Relaxed structures: Nb5Mo

Films of Nb5Mo with (010) faces were cut to different thicknesses. Each has the bulk's composition, and bare surfaces. Indices refer to the conventional cell of the ordered crystal (Cmmm). On the cubic axes of the simpler crystal in which Nb and Mo aren't told apart, (010) is of the type {110}. The in-plane lattice was held at the bulk's, and all atoms relaxed.

Nb5Mo (Cmmm), relaxed in PBEsol (VASP):
{"group": "Cmmm", "cell": {"a": 3.238, "b": 13.616, "c": 4.64}, "sites": [["Mo", "2c", 0, 0.5, 0.5], ["Nb", "2a", 0, 0, 0], ["Nb", "4i", 0, 0.3326, 0], ["Nb", "4j", 0, 0.1617, 0.5]]}

Nb5Mo (Cmmm), relaxed in SG4 (VASP):
{"group": "Cmmm", "cell": {"a": 3.24, "b": 13.64, "c": 4.638}, "sites": [["Mo", "2c", 0, 0.5, 0.5], ["Nb", "2a", 0, 0, 0], ["Nb", "4i", 0, 0.3326, 0], ["Nb", "4j", 0, 0.1617, 0.5]]}

The (010) surface of Nb5Mo (Cmmm), 6.8 Å film, relaxed in PBEsol (VASP):
6
Lattice="4.6389 0 0 0 3.2378 0 0 0 17.5733" pbc="T T F"
Nb 0 0 6.542
Nb 2.319 1.619 6.613
Mo 2.319 0 8.787
Nb 0 1.619 8.787
Nb 0 0 11.031
Nb 2.319 1.619 10.961

The (010) surface of Nb5Mo (Cmmm), 6.8 Å film, relaxed in SG4 (VASP):
6
Lattice="4.6385 0 0 0 3.24 0 0 0 17.5733" pbc="T T F"
Nb 0 0 6.54
Nb 2.319 1.62 6.61
Mo 2.319 0 8.787
Nb 0 1.62 8.787
Nb 0 0 11.033
Nb 2.319 1.62 10.963

The (010) surface of Nb5Mo (Cmmm), 13.7 Å film, relaxed in PBEsol (VASP):
12
Lattice="4.6389 0 0 0 3.2378 0 0 0 24.4063" pbc="T T F"
Nb 0 0 6.56
Nb 2.319 1.619 6.65
Mo 2.319 0 8.779
Nb 0 1.619 8.783
Nb 2.319 1.619 11.012
Nb 0 0 11.079
Nb 0 1.619 13.328
Nb 2.319 0 13.395
Nb 0 0 15.624
Mo 2.319 1.619 15.627
Nb 2.319 0 17.756
Nb 0 1.619 17.846

The (010) surface of Nb5Mo (Cmmm), 13.7 Å film, relaxed in SG4 (VASP):
12
Lattice="4.6385 0 0 0 3.24 0 0 0 24.4063" pbc="T T F"
Nb 0 0 6.552
Nb 2.319 1.62 6.643
Mo 2.319 0 8.776
Nb 0 1.62 8.778
Nb 2.319 1.62 11.01
Nb 0 0 11.077
Nb 0 1.62 13.329
Nb 2.319 0 13.396
Nb 0 0 15.628
Mo 2.319 1.62 15.63
Nb 2.319 0 17.763
Nb 0 1.62 17.854

The (010) surface of Nb5Mo (Cmmm), 20.5 Å film, relaxed in PBEsol (VASP):
18
Lattice="4.6389 0 0 0 3.2378 0 0 0 31.2392" pbc="T T F"
Nb 0 0 6.569
Nb 2.319 1.619 6.66
Mo 2.319 0 8.788
Nb 0 1.619 8.795
Nb 2.319 1.619 11.028
Nb 0 0 11.089
Nb 0 1.619 13.335
Nb 2.319 0 13.415
Nb 0 0 15.62
Mo 2.319 1.619 15.62
Nb 2.319 0 17.824
Nb 0 1.619 17.904
Nb 0 0 20.151
Nb 2.319 1.619 20.211
Nb 0 1.619 22.444
Mo 2.319 0 22.452
Nb 2.319 1.619 24.579
Nb 0 0 24.67

The (010) surface of Nb5Mo (Cmmm), 20.5 Å film, relaxed in SG4 (VASP):
18
Lattice="4.6385 0 0 0 3.24 0 0 0 31.2392" pbc="T T F"
Nb 0 0 6.558
Nb 2.319 1.62 6.649
Mo 2.319 0 8.779
Nb 0 1.62 8.787
Nb 2.319 1.62 11.022
Nb 0 0 11.082
Nb 0 1.62 13.333
Nb 2.319 0 13.413
Nb 0 0 15.62
Mo 2.319 1.62 15.62
Nb 2.319 0 17.827
Nb 0 1.62 17.907
Nb 0 0 20.157
Nb 2.319 1.62 20.218
Mo 2.319 0 22.46
Nb 0 1.62 22.453
Nb 2.319 1.62 24.59
Nb 0 0 24.681
